Tetragonal BaGeCl4 from first principles

This crystal was derived from BaGeF4 (P4/nmm; itself made from BaSnF4 by substitution) by replacing F by Cl.

Structure relaxed by rev-vdW-DF2 in the program Quantum ESPRESSO. Also run on that structure: LDA (GPAW).

Computing times, on virtual CPUs of a shared server
Method | k-points | One run
rev-vdW-DF2 (Quantum ESPRESSO) | 5×5×2 | 2.8 min on 8 CPUs
LDA (GPAW) | 5×5×2 | not given
One run is the wall time to compute the 12-atom cell from scratch, at fixed geometry with those k-points, plus any analysis of its bands, orbitals and charges, which differs between methods.

A machine-learned potential finds that this structure, once disturbed, distorts and gains at least 31 meV per atom.

Tetragonal, P4/nmm (No. 129, origin choice 1), with a = 5.209 Å, c = 11.814 Å
Cl 4f (0, 0, 0.1497), 2b (0, 0, 1/2), 2c (0, 1/2, 0.3141)
Ge 2c (0, 1/2, 0.1163)
Ba 2c (1/2, 0, 0.3446)

Ge has 5 Cl at 2.34 to 2.63 Å.

Property | rev-vdW-DF2 | LDA
Band gap (eV) | 2.93 | 2.77
Formation energy (eV/atom) | −1.838 | n/a
Volume per atom (Å³) | 26.72 | n/a
Harmonic-mean electron mass (m_e) | 0.495 | 0.477
Harmonic-mean hole mass (m_e) | n/a | 7.75

In rev-vdW-DF2 the gap is direct; the valence edge is mainly Cl p and Ge s; the conduction edge is mainly Ge p. Local-orbital rev-vdW-DF2 in the program CP2K disagrees on the harmonic-mean hole mass, giving 1.75 m_e.